Crystal record: RbAsF4 (C2)

The starting structure is a calculated one from the Alexandria database (agm005768324).

How was it computed?
Structure relaxed by PBEsol in our DFT code. Also run on that structure: the hybrid HSE06 (our DFT code). Relaxed separately: the machine-learned potential SevenNet-l3i5 and r2SCAN (VASP).

Computing times, on virtual CPUs of a shared AMD EPYC server
Method | k-points | One run
PBEsol (our DFT code) | 7×7×7 | 56 s on 1 CPU
OFR2 (VASP) | 7×7×7 | not given
r2SCAN (VASP) | 7×7×7 | not given
HSE06 (our DFT code) | 4×4×4 | 54 s on 1 CPU
DSH (our DFT code) | 4×4×4 | 84 s on 1 CPU
RPA@r2SCAN (VASP) | n/a | not given
SevenNet-l3i5 | n/a | under 1 s on 1 CPU
One run is the wall time to compute the 6-atom cell from scratch, at fixed geometry with those k-points, plus any analysis of its bands, orbitals and charges, which differs between methods. One run of DSH (our DFT code) leaves out the run for its permittivity. The RPA's time for a cell covers about twenty starts of its program, on the primitive cell and several k-meshes, which count as one run.

What does the calculation predict?
Property | PBEsol | HSE06 | SevenNet-l3i5 | r2SCAN
Band gap (eV) | 4.74 | 6.25 | n/a | 5.19
Formation energy (eV/atom) | −2.417 | n/a | −2.477 | −2.580
Volume per atom (Å³) | 18.93 | n/a | 20.32 | 18.38
Bulk modulus (GPa) | 16 | n/a | 13 | n/a
Harmonic-mean electron mass (m_e) | 1.713 | n/a | n/a | 1.560
Shear modulus (GPa) | 5 | n/a | 6 | n/a
Debye temperature from elasticity (K) | 150 | n/a | 166 | n/a
Highest TO phonon at Γ (cm⁻¹) | 596 | n/a | 562 | n/a

In PBEsol the gap is indirect; the valence edge is mainly F p and As s. The hybrid DSH in our DFT code disagrees on the band gap, giving 9.26 eV. AFQMC in our DFT code has no result, as its inner shells' bands lie among the outer ones, which alone are walked.

What is known of its stability?
At 0 K, PBEsol finds no imaginary vibration at the zone centre. The RPA's numerical error is about 5 meV per atom in a crystal with a clear gap and 15 in one without, or at times three times that, so it doesn't resolve smaller differences. In RPA@r2SCAN (VASP), at the PBEsol geometry and so with some strain energy, this crystal's formation energy from the elements is −2.518 eV/atom.

Where are the atoms?
The crystal is monoclinic (C2). Its primitive cell in extended XYZ format, in Å:
6
Lattice="4.6993 0.1289 0.4415 2.2032 4.0438 0.6172 1.7488 1.0279 6.3337" pbc="T T T"
F 4.167 2.545 5.773
F 5.373 3.912 3.97
F 4.525 2.661 1.923
F 5.447 1.352 3.926
As 4.185 2.598 3.833
Rb 6.856 4.173 1.204

Rb has 8 F at 2.86 to 3.15 Å; As has 4 F at 1.78 to 1.94 Å.